Relaxed structures: Ga6P5As

In Ga6P5As, every Ga atom was replaced by Al or In. Each began in the structure of Ga6P5As, and the atoms and the lattice relaxed within its symmetry.

Al6P5As (R3), held on the lattice of Ga6P5As, relaxed in PBE (VASP):
{"group": "R3", "cell": {"a": 6.767, "c": 19.321}, "sites": [["Al", "3a", 0, 0, 0.3321], ["Al", "3a", 0, 0, 0.6678], ["Al", "3a", 0, 0, 0.9972], ["Al", "9b", 0.0017, 0.3428, 0.1675], ["As", "3a", 0, 0, 0.1249], ["P", "3a", 0, 0, 0.4568], ["P", "3a", 0, 0, 0.7921], ["P", "9b", 0, 0.3312, 0.6248]]}
